Relaxed structures: ScVO4

In ScVO4, a fraction x of the Sc atoms was replaced by Al. Every composition used one cell of 12 atoms with 2 of these sites, and the atoms and the lattice relaxed.

ScVO4 (I41/amd), relaxed in AM05 (VASP):
{"group": "I4_1/amd", "origin": 2, "cell": {"a": 6.8, "c": 6.099}, "sites": [["O", "16h", 0, 0.0565, 0.6958], ["Sc", "4b", 0, 0.25, 0.375], ["V", "4a", 0, 0.25, 0.875]]}

ScVO4 (I41/amd), relaxed in TM (VASP):
{"group": "I4_1/amd", "origin": 2, "cell": {"a": 6.816, "c": 6.133}, "sites": [["O", "16h", 0, 0.0567, 0.6958], ["Sc", "4b", 0, 0.25, 0.375], ["V", "4a", 0, 0.25, 0.875]]}

ScAlV2O8 (I-4m2), unstable to distortion according to a learned potential, relaxed in PBEsol (GPAW):
{"group": "I-4m2", "cell": {"a": 6.521, "c": 6.146}, "sites": [["Al", "2c", 0, 0.5, 0.25], ["O", "8i", 0, 0.2085, 0.3274], ["O", "8i", 0, 0.3025, 0.9279], ["Sc", "2a", 0, 0, 0], ["V", "2b", 0, 0, 0.5], ["V", "2d", 0, 0.5, 0.75]]}

ScAlV2O8 (I-4m2), unstable to distortion according to a learned potential, relaxed in r2SCAN (VASP):
{"group": "I-4m2", "cell": {"a": 6.514, "c": 6.209}, "sites": [["Al", "2c", 0, 0.5, 0.25], ["O", "8i", 0, 0.2098, 0.3291], ["O", "8i", 0, 0.3028, 0.9272], ["Sc", "2a", 0, 0, 0], ["V", "2b", 0, 0, 0.5], ["V", "2d", 0, 0.5, 0.75]]}

ScAlV2O8 (I-4m2), unstable to distortion according to a learned potential, relaxed in AM05 (VASP):
{"group": "I-4m2", "cell": {"a": 6.53, "c": 6.184}, "sites": [["Al", "2c", 0, 0.5, 0.25], ["O", "8i", 0, 0.2096, 0.3283], ["O", "8i", 0, 0.302, 0.9277], ["Sc", "2a", 0, 0, 0], ["V", "2b", 0, 0, 0.5], ["V", "2d", 0, 0.5, 0.75]]}

ScAlV2O8 (I-4m2), unstable to distortion according to a learned potential, relaxed in TM (VASP):
{"group": "I-4m2", "cell": {"a": 6.537, "c": 6.192}, "sites": [["Al", "2c", 0, 0.5, 0.25], ["O", "8i", 0, 0.2098, 0.3275], ["O", "8i", 0, 0.3032, 0.9295], ["Sc", "2a", 0, 0, 0], ["V", "2b", 0, 0, 0.5], ["V", "2d", 0, 0.5, 0.75]]}

AlVO4 (Fd-3m), relaxed in PBEsol (GPAW):
{"group": "Fd-3m", "origin": 2, "cell": {"a": 8.086}, "sites": [["Al", "8a", 0.125, 0.125, 0.125], ["O", "32e", 0.0027, 0.0027, 0.7473], ["V", "8b", 0.125, 0.125, 0.625]]}

AlVO4 (Fd-3m), relaxed in AM05 (VASP):
{"group": "Fd-3m", "origin": 2, "cell": {"a": 8.092}, "sites": [["Al", "8a", 0.125, 0.125, 0.125], ["O", "32e", 0.0022, 0.0022, 0.7478], ["V", "8b", 0.125, 0.125, 0.625]]}

AlVO4 (Fd-3m), relaxed in TM (VASP):
{"group": "Fd-3m", "origin": 2, "cell": {"a": 8.088}, "sites": [["Al", "8a", 0.125, 0.125, 0.125], ["O", "32e", 0.0019, 0.0019, 0.7481], ["V", "8b", 0.125, 0.125, 0.625]]}
